Relaxed structures: Co6ZrSiGe5

Biaxial strain was applied to Co6ZrSiGe5 in the (0001) plane. Positive strain is tensile. The atoms and the rest of the lattice relaxed, so that the only stress is the imposed one.

Co6ZrSiGe5 (P6mm), unstable to distortion according to a learned potential, relaxed in LAK (VASP):
{"group": "P6mm", "cell": {"a": 5.05, "c": 7.757}, "sites": [["Co", "3c", 0, 0.5, 0.2529], ["Co", "3c", 0, 0.5, 0.7504], ["Ge", "1a", 0, 0, 0.6528], ["Ge", "2b", "1/3", "2/3", 0.0009], ["Ge", "2b", "1/3", "2/3", 0.5007], ["Si", "1a", 0, 0, 0.336], ["Zr", "1a", 0, 0, 0.9983]]}

Co6ZrSiGe5 (P6mm), -3% biaxial strain in the (0001) plane, relaxed in PBEsol (VASP):
{"group": "P6mm", "cell": {"a": 4.815, "c": 7.798}, "sites": [["Co", "3c", 0, 0.5, 0.2518], ["Co", "3c", 0, 0.5, 0.7512], ["Ge", "1a", 0, 0, 0.6543], ["Ge", "2b", "1/3", "2/3", 0.0012], ["Ge", "2b", "1/3", "2/3", 0.5004], ["Si", "1a", 0, 0, 0.3357], ["Zr", "1a", 0, 0, 0.9978]]}

Co6ZrSiGe5 (P6mm), -3% biaxial strain in the (0001) plane, relaxed in LAK (VASP):
{"group": "P6mm", "cell": {"a": 4.898, "c": 7.877}, "sites": [["Co", "3c", 0, 0.5, 0.2521], ["Co", "3c", 0, 0.5, 0.7505], ["Ge", "1a", 0, 0, 0.6531], ["Ge", "2b", "1/3", "2/3", 0.001], ["Ge", "2b", "1/3", "2/3", 0.5003], ["Si", "1a", 0, 0, 0.3373], ["Zr", "1a", 0, 0, 0.9989]]}

Co6ZrSiGe5 (P6mm), -1.5% biaxial strain in the (0001) plane, relaxed in PBEsol (VASP):
{"group": "P6mm", "cell": {"a": 4.889, "c": 7.735}, "sites": [["Co", "3c", 0, 0.5, 0.2519], ["Co", "3c", 0, 0.5, 0.751], ["Ge", "1a", 0, 0, 0.6541], ["Ge", "2b", "1/3", "2/3", 0.0011], ["Ge", "2b", "1/3", "2/3", 0.5006], ["Si", "1a", 0, 0, 0.3359], ["Zr", "1a", 0, 0, 0.9978]]}

Co6ZrSiGe5 (P6mm), -1.5% biaxial strain in the (0001) plane, relaxed in LAK (VASP):
{"group": "P6mm", "cell": {"a": 4.974, "c": 7.818}, "sites": [["Co", "3c", 0, 0.5, 0.2526], ["Co", "3c", 0, 0.5, 0.7504], ["Ge", "1a", 0, 0, 0.6528], ["Ge", "2b", "1/3", "2/3", 0.001], ["Ge", "2b", "1/3", "2/3", 0.5005], ["Si", "1a", 0, 0, 0.3367], ["Zr", "1a", 0, 0, 0.9986]]}

Co6ZrSiGe5 (P6mm), +1.5% biaxial strain in the (0001) plane, relaxed in PBEsol (VASP):
{"group": "P6mm", "cell": {"a": 5.038, "c": 7.615}, "sites": [["Co", "3c", 0, 0.5, 0.2519], ["Co", "3c", 0, 0.5, 0.7509], ["Ge", "1a", 0, 0, 0.654], ["Ge", "2b", "1/3", "2/3", 0.001], ["Ge", "2b", "1/3", "2/3", 0.5008], ["Si", "1a", 0, 0, 0.336], ["Zr", "1a", 0, 0, 0.9978]]}

Co6ZrSiGe5 (P6mm), +1.5% biaxial strain in the (0001) plane, relaxed in LAK (VASP):
{"group": "P6mm", "cell": {"a": 5.125, "c": 7.698}, "sites": [["Co", "3c", 0, 0.5, 0.2528], ["Co", "3c", 0, 0.5, 0.7504], ["Ge", "1a", 0, 0, 0.6532], ["Ge", "2b", "1/3", "2/3", 0.0009], ["Ge", "2b", "1/3", "2/3", 0.5008], ["Si", "1a", 0, 0, 0.3355], ["Zr", "1a", 0, 0, 0.9985]]}

Co6ZrSiGe5 (P6mm), +3% biaxial strain in the (0001) plane, relaxed in PBEsol (VASP):
{"group": "P6mm", "cell": {"a": 5.113, "c": 7.557}, "sites": [["Co", "3c", 0, 0.5, 0.2519], ["Co", "3c", 0, 0.5, 0.751], ["Ge", "1a", 0, 0, 0.654], ["Ge", "2b", "1/3", "2/3", 0.001], ["Ge", "2b", "1/3", "2/3", 0.5009], ["Si", "1a", 0, 0, 0.3359], ["Zr", "1a", 0, 0, 0.9977]]}

Co6ZrSiGe5 (P6mm), +3% biaxial strain in the (0001) plane, relaxed in LAK (VASP):
{"group": "P6mm", "cell": {"a": 5.201, "c": 7.64}, "sites": [["Co", "3c", 0, 0.5, 0.2525], ["Co", "3c", 0, 0.5, 0.7505], ["Ge", "1a", 0, 0, 0.6536], ["Ge", "2b", "1/3", "2/3", 0.0009], ["Ge", "2b", "1/3", "2/3", 0.5009], ["Si", "1a", 0, 0, 0.3352], ["Zr", "1a", 0, 0, 0.9987]]}

Co6ZrSiGe5 (P6mm), +3% biaxial strain in the (0001) plane, other dimensions held, relaxed in PBEsol (VASP):
{"group": "P6mm", "cell": {"a": 5.113, "c": 7.674}, "sites": [["Co", "3c", 0, 0.5, 0.252], ["Co", "3c", 0, 0.5, 0.7509], ["Ge", "1a", 0, 0, 0.6543], ["Ge", "2b", "1/3", "2/3", 0.0009], ["Ge", "2b", "1/3", "2/3", 0.5009], ["Si", "1a", 0, 0, 0.3356], ["Zr", "1a", 0, 0, 0.9977]]}

Co6ZrSiGe5 (P6mm), +3% biaxial strain in the (0001) plane, other dimensions held, relaxed in LAK (VASP):
{"group": "P6mm", "cell": {"a": 5.201, "c": 7.757}, "sites": [["Co", "3c", 0, 0.5, 0.253], ["Co", "3c", 0, 0.5, 0.7503], ["Ge", "1a", 0, 0, 0.6535], ["Ge", "2b", "1/3", "2/3", 0.0008], ["Ge", "2b", "1/3", "2/3", 0.5008], ["Si", "1a", 0, 0, 0.3349], ["Zr", "1a", 0, 0, 0.9985]]}
